Relaxed structures: Sc4Ga2CN

In Sc4Ga2CN, every Ga atom was replaced by Al or In. Each began in the structure of Sc4Ga2CN, and the atoms and the lattice relaxed within its symmetry.

Sc4Ga2CN (P-3m1), relaxed in mBEEF (VASP):
{"group": "P-3m1", "cell": {"a": 3.297, "c": 14.204}, "sites": [["C", "1a", 0, 0, 0], ["Ga", "2d", "1/3", "2/3", 0.7468], ["N", "1b", 0, 0, 0.5], ["Sc", "2d", "1/3", "2/3", 0.0875], ["Sc", "2d", "1/3", "2/3", 0.4123]]}

Sc4Al2CN (P-3m1), relaxed in r2SCAN (our DFT code):
{"group": "P-3m1", "cell": {"a": 3.248, "c": 14.744}, "sites": [["Al", "2d", "1/3", "2/3", 0.7461], ["C", "1a", 0, 0, 0], ["N", "1b", 0, 0, 0.5], ["Sc", "2d", "1/3", "2/3", 0.0845], ["Sc", "2d", "1/3", "2/3", 0.4169]]}

Sc4Al2CN (P-3m1), relaxed in mBEEF (VASP):
{"group": "P-3m1", "cell": {"a": 3.271, "c": 14.706}, "sites": [["Al", "2d", "1/3", "2/3", 0.7466], ["C", "1a", 0, 0, 0], ["N", "1b", 0, 0, 0.5], ["Sc", "2d", "1/3", "2/3", 0.0847], ["Sc", "2d", "1/3", "2/3", 0.4156]]}

Sc4In2CN (P-3m1), relaxed in r2SCAN (our DFT code):
{"group": "P-3m1", "cell": {"a": 3.309, "c": 15.026}, "sites": [["C", "1a", 0, 0, 0], ["In", "2d", "1/3", "2/3", 0.7469], ["N", "1b", 0, 0, 0.5], ["Sc", "2d", "1/3", "2/3", 0.0819], ["Sc", "2d", "1/3", "2/3", 0.4202]]}

Sc4In2CN (P-3m1), relaxed in mBEEF (VASP):
{"group": "P-3m1", "cell": {"a": 3.322, "c": 14.992}, "sites": [["C", "1a", 0, 0, 0], ["In", "2d", "1/3", "2/3", 0.7478], ["N", "1b", 0, 0, 0.5], ["Sc", "2d", "1/3", "2/3", 0.0824], ["Sc", "2d", "1/3", "2/3", 0.4182]]}

Sc4Al2CN (P-3m1), held on the lattice of Sc4Ga2CN, relaxed in PBEsol (our DFT code):
{"group": "P-3m1", "cell": {"a": 3.227, "c": 14.242}, "sites": [["Al", "2d", "1/3", "2/3", 0.7463], ["C", "1a", 0, 0, 0], ["N", "1b", 0, 0, 0.5], ["Sc", "2d", "1/3", "2/3", 0.0858], ["Sc", "2d", "1/3", "2/3", 0.4162]]}

Sc4Al2CN (P-3m1), held on the lattice of Sc4Ga2CN, relaxed in r2SCAN (our DFT code):
{"group": "P-3m1", "cell": {"a": 3.263, "c": 14.254}, "sites": [["Al", "2d", "1/3", "2/3", 0.7463], ["C", "1a", 0, 0, 0], ["N", "1b", 0, 0, 0.5], ["Sc", "2d", "1/3", "2/3", 0.0857], ["Sc", "2d", "1/3", "2/3", 0.4155]]}

Sc4Al2CN (P-3m1), held on the lattice of Sc4Ga2CN, relaxed in mBEEF (VASP):
{"group": "P-3m1", "cell": {"a": 3.297, "c": 14.201}, "sites": [["Al", "2d", "1/3", "2/3", 0.7466], ["C", "1a", 0, 0, 0], ["N", "1b", 0, 0, 0.5], ["Sc", "2d", "1/3", "2/3", 0.0864], ["Sc", "2d", "1/3", "2/3", 0.414]]}
